Relaxed structures: MoSiC2

In MoSiC2, one Si atom in 8 (site 2 of 2) was replaced by B or Al. All runs used one cell of 32 atoms, in which the atoms and the lattice relaxed.

MoSiC2 (P3m1), relaxed in r2SCAN (VASP):
{"group": "P3m1", "cell": {"a": 3.115, "c": 10.993}, "sites": [["C", "1a", 0, 0, 0.2252], ["C", "1b", "1/3", "2/3", 0.4916], ["C", "1b", "1/3", "2/3", 0.9986], ["C", "1c", "2/3", "1/3", 0.77], ["Mo", "1b", "1/3", "2/3", 0.3109], ["Mo", "1c", "2/3", "1/3", 0.5765], ["Si", "1a", 0, 0, 0.0526], ["Si", "1b", "1/3", "2/3", 0.8226]]}

B substituting for Si (site 2 of 2) in MoSiC2 (P3m1), 1 in 8, relaxed in r2SCAN (VASP):
{"group": "P3m1", "cell": {"a": 6.205, "c": 10.873}, "sites": [["B", "1a", 0, 0, 0.1718], ["C", "1a", 0, 0, 0.0137], ["C", "1a", 0, 0, 0.4978], ["C", "1b", "1/3", "2/3", 0.7728], ["C", "1c", "2/3", "1/3", 0.2301], ["C", "3d", 0.0005, 0.5003, 0.0018], ["C", "3d", 0.1567, 0.3134, 0.2275], ["C", "3d", 0.3232, 0.1616, 0.7768], ["C", "3d", 0.5002, 0.0004, 0.5091], ["Mo", "1a", 0, 0, 0.6834], ["Mo", "1c", "2/3", "1/3", 0.4238], ["Mo", "3d", 0.1694, 0.3387, 0.4177], ["Mo", "3d", 0.5032, 0.0065, 0.6913], ["Si", "1b", "1/3", "2/3", 0.9476], ["Si", "3d", 0.0003, 0.5002, 0.1792], ["Si", "3d", 0.3282, 0.1641, 0.9522]]}

B substituting for Si (site 2 of 2) in MoSiC2 (P3m1), 1 in 8, relaxed in PBE (VASP):
{"group": "P3m1", "cell": {"a": 6.213, "c": 10.935}, "sites": [["B", "1a", 0, 0, 0.1716], ["C", "1a", 0, 0, 0.0148], ["C", "1a", 0, 0, 0.4972], ["C", "1b", "1/3", "2/3", 0.7731], ["C", "1c", "2/3", "1/3", 0.2307], ["C", "3d", 0.0005, 0.5002, 0.0022], ["C", "3d", 0.1554, 0.3108, 0.2274], ["C", "3d", 0.3227, 0.1614, 0.7772], ["C", "3d", 0.5002, 0.0004, 0.5091], ["Mo", "1a", 0, 0, 0.6825], ["Mo", "1c", "2/3", "1/3", 0.4229], ["Mo", "3d", 0.1695, 0.3391, 0.4169], ["Mo", "3d", 0.5032, 0.0064, 0.6909], ["Si", "1b", "1/3", "2/3", 0.9478], ["Si", "3d", 0.0008, 0.5004, 0.1796], ["Si", "3d", 0.3279, 0.164, 0.9525]]}

Al substituting for Si (site 2 of 2) in MoSiC2 (P3m1), 1 in 8, relaxed in r2SCAN (VASP):
{"group": "P3m1", "cell": {"a": 6.281, "c": 10.92}, "sites": [["Al", "1a", 0, 0, 0.1822], ["C", "1a", 0, 0, 0.5081], ["C", "1a", 0, 0, 0.9945], ["C", "1b", "1/3", "2/3", 0.7741], ["C", "1c", "2/3", "1/3", 0.2301], ["C", "3d", 0.0002, 0.5001, 0.0011], ["C", "3d", 0.1746, 0.3492, 0.2362], ["C", "3d", 0.3374, 0.1687, 0.7719], ["C", "3d", 0.5016, 0.0031, 0.5069], ["Mo", "1a", 0, 0, 0.6901], ["Mo", "1c", "2/3", "1/3", 0.423], ["Mo", "3d", 0.0024, 0.5012, 0.6885], ["Mo", "3d", 0.1676, 0.3351, 0.4234], ["Si", "1b", "1/3", "2/3", 0.9476], ["Si", "3d", 0.0012, 0.5006, 0.1782], ["Si", "3d", 0.3327, 0.1663, 0.9465]]}

Al substituting for Si (site 2 of 2) in MoSiC2 (P3m1), 1 in 8, relaxed in PBE (VASP):
{"group": "P3m1", "cell": {"a": 6.294, "c": 10.983}, "sites": [["Al", "1a", 0, 0, 0.183], ["C", "1a", 0, 0, 0.5073], ["C", "1a", 0, 0, 0.9949], ["C", "1b", "1/3", "2/3", 0.7741], ["C", "1c", "2/3", "1/3", 0.2307], ["C", "3d", 0.0001, 0.5001, 0.0013], ["C", "3d", 0.1749, 0.3499, 0.2367], ["C", "3d", 0.3366, 0.1683, 0.772], ["C", "3d", 0.5016, 0.0032, 0.5072], ["Mo", "1a", 0, 0, 0.6891], ["Mo", "1c", "2/3", "1/3", 0.4228], ["Mo", "3d", 0.0019, 0.5009, 0.6883], ["Mo", "3d", 0.1679, 0.3359, 0.4228], ["Si", "1b", "1/3", "2/3", 0.9476], ["Si", "3d", 0.0007, 0.5004, 0.1781], ["Si", "3d", 0.3327, 0.1664, 0.9467]]}
